Trigonal InGeSb2 from first principles

This crystal was modelled from InSnSb2 (R-3m) by replacing Sn by Ge.

r2SCAN: meta-GGA DFT (our DFT code), gave the structure
HSE06: hybrid DFT (our DFT code), relaxed for itself
PBEsol: plane-wave DFT (our DFT code), relaxed for itself
PET-OMat-S: machine-learned potential, relaxed for itself

Computing times, on virtual CPUs of a shared AMD EPYC server
Method | k-points | One run
r2SCAN (our DFT code) | 10×10×10 | 54 s on 1 CPU
PBEsol (our DFT code) | 10×10×10 | 32 s on 1 CPU
OFR2 (VASP) | 10×10×10 | not given
LAK (VASP) | 10×10×10 | not given
HSE06 (our DFT code) | 8×8×8 | 29 s on 6 CPUs
HISS (our DFT code) | 8×8×8 | 37 s on 6 CPUs
PET-OMat-S | n/a | under 1 s on 1 CPU
One run is the wall time to compute the 4-atom cell from scratch, at fixed geometry with those k-points, plus any analysis of its bands, orbitals and charges, which differs between methods.

The Fermi velocity is from interpolated bands, which at times puts it 10 to 20% too low. HSE06 tends to make a metal's bands too wide and its moments too large, so a GGA is often nearer to measurement. The density of states is a broadened average over interpolated bands, and can be 20% or more from the value at the Fermi level itself.

data_InGeSb2
_symmetry_space_group_name_H-M 'R-3m'
_symmetry_Int_Tables_number 166
_cell_length_a 4.147
_cell_length_b 4.147
_cell_length_c 21.053
_cell_angle_alpha 90
_cell_angle_beta 90
_cell_angle_gamma 120
loop_
_atom_site_label
_atom_site_fract_x
_atom_site_fract_y
_atom_site_fract_z
In1 0 0 0
Ge1 0 0 0.5
Sb1 0 0 0.2439

At 0 K, r2SCAN finds no imaginary vibration at the zone centre, though PET-OMat-S finds a vibration that is very soft or unstable. In r2SCAN it is unstable against its elements.

Property | r2SCAN | HSE06 | PBEsol | PET-OMat-S
Formation energy (eV/atom) | 0.089 | 0.111 | 0.059 | 0.099
Volume per atom (Å³) | 26.13 | 25.89 | 25.50 | 26.76
Bulk modulus (GPa) | n/a | 61 | 62 | 50
Density of states at E_F (states/eV per atom) | 0.50 | 0.43 | 0.51 | n/a
Shear modulus (GPa) | n/a | n/a | 22 | 14
Debye temperature from elasticity (K) | n/a | n/a | 203 | 161
Highest phonon at Γ (cm⁻¹) | 135 | 130 | 135 | 104
Mean Fermi velocity (10⁵ m/s) | 9.9 | 10.8 | 10.0 | n/a

It has no band gap in r2SCAN, and the states at the Fermi level are mainly Sb p. It has none in HSE06 or HISS either.